Relaxed structures: PbTi2SnS6

In PbTi2SnS6, every Sn atom was replaced by Zr, Nb or Hf. Each began in the structure of PbTi2SnS6, and the atoms and the lattice relaxed within its symmetry.

PbTi2SnS6 (P4/mmm), unstable to distortion according to a learned potential, relaxed in PBE (CP2K):
{"group": "P4/mmm", "cell": {"a": 4.773, "c": 9.556}, "sites": [["Pb", "1b", 0, 0, 0.5], ["S", "1c", 0.5, 0.5, 0], ["S", "1d", 0.5, 0.5, 0.5], ["S", "4i", 0, 0.5, 0.247], ["Sn", "1a", 0, 0, 0], ["Ti", "2h", 0.5, 0.5, 0.2492]]}

PbTi2ZrS6 (P4/mmm), unstable to distortion according to a learned potential, relaxed in PBEsol (GPAW):
{"group": "P4/mmm", "cell": {"a": 4.412, "c": 9.984}, "sites": [["Pb", "1b", 0, 0, 0.5], ["S", "1c", 0.5, 0.5, 0], ["S", "1d", 0.5, 0.5, 0.5], ["S", "4i", 0, 0.5, 0.1788], ["Ti", "2h", 0.5, 0.5, 0.2662], ["Zr", "1a", 0, 0, 0]]}

PbTi2ZrS6 (P4/mmm), unstable to distortion according to a learned potential, relaxed in PBE (CP2K):
{"group": "P4/mmm", "cell": {"a": 4.542, "c": 9.938}, "sites": [["Pb", "1b", 0, 0, 0.5], ["S", "1c", 0.5, 0.5, 0], ["S", "1d", 0.5, 0.5, 0.5], ["S", "4i", 0, 0.5, 0.1841], ["Ti", "2h", 0.5, 0.5, 0.2617], ["Zr", "1a", 0, 0, 0]]}

PbTi2HfS6 (P4/mmm), unstable to distortion according to a learned potential, relaxed in PBEsol (GPAW):
{"group": "P4/mmm", "cell": {"a": 4.403, "c": 9.983}, "sites": [["Hf", "1a", 0, 0, 0], ["Pb", "1b", 0, 0, 0.5], ["S", "1c", 0.5, 0.5, 0], ["S", "1d", 0.5, 0.5, 0.5], ["S", "4i", 0, 0.5, 0.1752], ["Ti", "2h", 0.5, 0.5, 0.2663]]}

PbTi2HfS6 (P4/mmm), unstable to distortion according to a learned potential, relaxed in PBE (CP2K):
{"group": "P4/mmm", "cell": {"a": 4.512, "c": 9.992}, "sites": [["Hf", "1a", 0, 0, 0], ["Pb", "1b", 0, 0, 0.5], ["S", "1c", 0.5, 0.5, 0], ["S", "1d", 0.5, 0.5, 0.5], ["S", "4i", 0, 0.5, 0.1772], ["Ti", "2h", 0.5, 0.5, 0.2631]]}
